Relaxed structures: RbLi2AcBi2

Films of RbLi2AcBi2 with (11-20) faces were cut to different thicknesses. Each has the bulk's composition, and bare surfaces. The in-plane lattice was held at the bulk's, and all atoms relaxed.

RbLi2AcBi2 (P-3m1), relaxed in PBEsol (VASP):
{"group": "P-3m1", "cell": {"a": 4.898, "c": 9.404}, "sites": [["Ac", "1b", 0, 0, 0.5], ["Bi", "2d", "1/3", "2/3", 0.7106], ["Li", "2d", "1/3", "2/3", 0.2648], ["Rb", "1a", 0, 0, 0]]}

RbLi2AcBi2 (P-3m1), relaxed in r2SCAN (VASP):
{"group": "P-3m1", "cell": {"a": 4.923, "c": 9.637}, "sites": [["Ac", "1b", 0, 0, 0.5], ["Bi", "2d", "1/3", "2/3", 0.7126], ["Li", "2d", "1/3", "2/3", 0.2609], ["Rb", "1a", 0, 0, 0]]}

The (11-20) surface of RbLi2AcBi2 (P-3m1), 4.9 Å film, relaxed in HSE06 (VASP):
12
Lattice="9.6396 0 0 0 8.514 0 0 0 15.4491" pbc="T T F"
Rb 0 4.257 5.367
Bi 2.506 1.794 6.626
Bi 7.133 6.72 6.626
Li 8.142 0.778 6.852
Li 1.498 7.736 6.852
Ac 4.82 4.257 7.208
Ac 4.82 0 8.241
Li 1.498 3.479 8.597
Li 8.142 5.035 8.597
Bi 7.133 2.463 8.823
Bi 2.506 6.051 8.823
Rb 0 0 10.082

The (11-20) surface of RbLi2AcBi2 (P-3m1), 4.9 Å film, relaxed in PBEsol (VASP):
12
Lattice="9.4034 0 0 0 8.4834 0 0 0 15.4491" pbc="T T F"
Rb 0 4.242 5.352
Bi 2.39 1.749 6.642
Bi 7.013 6.734 6.642
Li 8.087 0.846 6.834
Li 1.316 7.637 6.834
Ac 4.702 4.242 7.207
Ac 4.702 0 8.242
Li 1.316 3.395 8.615
Li 8.087 5.088 8.615
Bi 7.013 2.492 8.808
Bi 2.39 5.991 8.808
Rb 0 0 10.097

The (11-20) surface of RbLi2AcBi2 (P-3m1), 4.9 Å film, relaxed in r2SCAN (VASP):
12
Lattice="9.6385 0 0 0 8.5267 0 0 0 15.4491" pbc="T T F"
Rb 0 4.263 5.327
Bi 2.495 1.791 6.616
Bi 7.144 6.736 6.616
Li 8.15 0.783 6.855
Li 1.489 7.744 6.855
Ac 4.819 4.263 7.209
Ac 4.819 0 8.24
Li 1.489 3.48 8.594
Li 8.15 5.047 8.594
Bi 7.144 2.472 8.833
Bi 2.495 6.054 8.833
Rb 0 0 10.122

The (11-20) surface of RbLi2AcBi2 (P-3m1), 7.3 Å film, relaxed in HSE06 (VASP):
18
Lattice="9.6396 0 0 0 8.514 0 0 0 17.8981" pbc="T T F"
Li 5.857 0.975 5.841
Li 3.783 7.539 5.841
Bi 3.012 1.568 6.346
Rb 0 4.257 6.313
Bi 6.628 6.946 6.346
Ac 4.82 4.257 6.882
Rb 0 0 8.949
Ac 4.82 0 8.949
Li 2.426 2.75 8.949
Bi 7.032 2.816 8.949
Bi 2.607 5.698 8.949
Li 7.214 5.764 8.949
Ac 4.82 4.257 11.016
Bi 3.012 1.568 11.552
Rb 0 4.257 11.585
Bi 6.628 6.946 11.552
Li 5.857 0.975 12.057
Li 3.783 7.539 12.057

The (11-20) surface of RbLi2AcBi2 (P-3m1), 7.3 Å film, relaxed in PBEsol (VASP):
18
Lattice="9.4034 0 0 0 8.4834 0 0 0 17.8981" pbc="T T F"
Li 5.785 1.013 5.932
Li 3.618 7.47 5.932
Rb 0 4.242 6.296
Bi 2.913 1.564 6.391
Bi 6.49 6.92 6.391
Ac 4.702 4.242 6.899
Rb 0 0 8.949
Ac 4.702 0 8.949
Li 2.312 2.763 8.949
Bi 6.886 2.784 8.949
Bi 2.517 5.7 8.949
Li 7.091 5.721 8.949
Ac 4.702 4.242 11
Bi 2.913 1.564 11.507
Bi 6.49 6.92 11.507
Rb 0 4.242 11.603
Li 5.785 1.013 11.966
Li 3.618 7.47 11.966

The (11-20) surface of RbLi2AcBi2 (P-3m1), 7.3 Å film, relaxed in r2SCAN (VASP):
18
Lattice="9.6385 0 0 0 8.5267 0 0 0 17.8981" pbc="T T F"
Li 5.863 0.974 5.829
Li 3.775 7.552 5.829
Rb 0 4.263 6.301
Bi 3.002 1.566 6.352
Bi 6.637 6.961 6.352
Ac 4.819 4.263 6.867
Rb 0 0 8.949
Ac 4.819 0 8.949
Li 2.432 2.749 8.949
Bi 7.027 2.829 8.949
Bi 2.611 5.698 8.949
Li 7.206 5.778 8.949
Ac 4.819 4.263 11.031
Bi 3.002 1.566 11.546
Bi 6.637 6.961 11.546
Rb 0 4.263 11.597
Li 5.863 0.974 12.069
Li 3.775 7.552 12.069

The (11-20) surface of RbLi2AcBi2 (P-3m1), 9.8 Å film, relaxed in HSE06 (VASP):
24
Lattice="9.6396 0 0 0 8.514 0 0 0 20.3472" pbc="T T F"
Li 5.909 1.021 6.028
Li 3.73 7.493 6.028
Rb 0 4.257 6.287
Bi 3.013 1.57 6.434
Bi 6.627 6.944 6.434
Ac 4.82 4.257 6.946
Rb 0 0 8.314
Bi 7.011 2.788 8.89
Bi 2.629 5.726 8.89
Ac 4.82 0 9.023
Li 2.314 2.842 8.989
Li 7.325 5.672 8.989
Ac 4.82 4.257 11.324
Li 7.325 1.415 11.358
Li 2.314 7.099 11.358
Bi 2.629 1.469 11.457
Bi 7.011 7.045 11.457
Rb 0 4.257 12.033
Ac 4.82 0 13.402
Bi 6.627 2.687 13.913
Bi 3.013 5.827 13.913
Rb 0 0 14.06
Li 3.73 3.236 14.32
Li 5.909 5.278 14.32

The (11-20) surface of RbLi2AcBi2 (P-3m1), 9.8 Å film, relaxed in PBEsol (VASP):
24
Lattice="9.4034 0 0 0 8.4834 0 0 0 20.3472" pbc="T T F"
Li 5.837 1.06 6.119
Li 3.566 7.424 6.119
Rb 0 4.242 6.264
Bi 2.922 1.556 6.492
Bi 6.481 6.927 6.492
Ac 4.702 4.242 6.95
Rb 0 0 8.325
Bi 6.862 2.769 8.887
Bi 2.541 5.714 8.887
Li 2.19 2.844 8.993
Li 7.213 5.64 8.993
Ac 4.702 0 9.051
Ac 4.702 4.242 11.296
Li 7.213 1.398 11.354
Li 2.19 7.086 11.354
Bi 2.541 1.472 11.46
Bi 6.862 7.011 11.46
Rb 0 4.242 12.022
Ac 4.702 0 13.397
Bi 6.481 2.686 13.856
Bi 2.922 5.798 13.856
Rb 0 0 14.083
Li 3.566 3.182 14.228
Li 5.837 5.301 14.228

The (11-20) surface of RbLi2AcBi2 (P-3m1), 9.8 Å film, relaxed in r2SCAN (VASP):
24
Lattice="9.6385 0 0 0 8.5267 0 0 0 20.3472" pbc="T T F"
Li 5.894 1.014 5.968
Li 3.745 7.512 5.968
Rb 0 4.263 6.263
Bi 3.009 1.566 6.421
Bi 6.629 6.96 6.421
Ac 4.819 4.263 6.936
Rb 0 0 8.31
Bi 7.009 2.803 8.902
Bi 2.629 5.724 8.902
Ac 4.819 0 9.005
Li 2.307 2.851 8.989
Li 7.331 5.676 8.989
Ac 4.819 4.263 11.342
Li 7.331 1.413 11.358
Bi 2.629 1.461 11.445
Li 2.307 7.114 11.358
Bi 7.009 7.066 11.445
Rb 0 4.263 12.038
Ac 4.819 0 13.411
Bi 6.629 2.697 13.926
Bi 3.009 5.83 13.926
Rb 0 0 14.084
Li 3.745 3.249 14.379
Li 5.894 5.278 14.379
